Orthorhombic CeCuZn from first principles

The starting structure is that of CeCu2 (Imma), with 1/2 of the Cu replaced by Zn in one ordered arrangement.

The geometry is from PBE (GPAW, 550 eV cutoff) under symmetry constraints. Single-point runs followed with LDA (VASP). Values from the machine-learned potential MACE-MPA-0 and r2SCAN (GPAW) follow a separate relaxation.

Computing times, on virtual CPUs of a shared server
Method | k-points | One run
PBE (GPAW) | 9×9×9 | 8 min on 8 CPUs
LDA (VASP) | 9×9×9 | not given
r2SCAN (GPAW) | 9×9×9 | 14 min on 8 CPUs
MACE-MPA-0 | n/a | under 1 s on 1 CPU
One run is the wall time to compute the 6-atom cell from scratch, at fixed geometry with those k-points, plus any analysis of its bands, orbitals and charges, which differs between methods.

The density of states is a broadened average over interpolated bands, and can be 20% or more from the value at the Fermi level itself. Bulk CeCuZn was computed with parallel spins. At its relaxed geometry under PBE, one antiparallel start ends within 15 meV per magnetic atom, so the true order is left open.

{"space_group": "Imm2 (No. 44)", "abc_angstrom": [4.519, 6.709, 7.795], "angles": [90, 90, 90], "sites": [["Cu", "4d", 0, 0.2241, 0.6664], ["Zn", "4d", 0, 0.2774, 0.3336], ["Ce", "2b", 0.5, 0, 0.4844], ["Ce", "2a", 0, 0, 0.0156]]}

Property | Method and value
Formation energy (eV/atom) | PBE gives −0.230, MACE-MPA-0 gives −0.228
Spin moment per atom (μB) | PBE gives 0.22, r2SCAN gives 0.26, LDA gives 0.14
Volume per atom (Å³) | PBE gives 19.70, MACE-MPA-0 gives 19.78, r2SCAN gives 19.31
Bulk modulus (GPa) | MACE-MPA-0 gives 66
Density of states at E_F (states/eV per atom) | PBE gives 2.10, r2SCAN gives 1.77, LDA gives 2.16

It has no band gap in PBE, and the states at the Fermi level are mainly Ce f.

At 0 K, MACE-MPA-0 finds no imaginary vibration in a supercell of 48 atoms.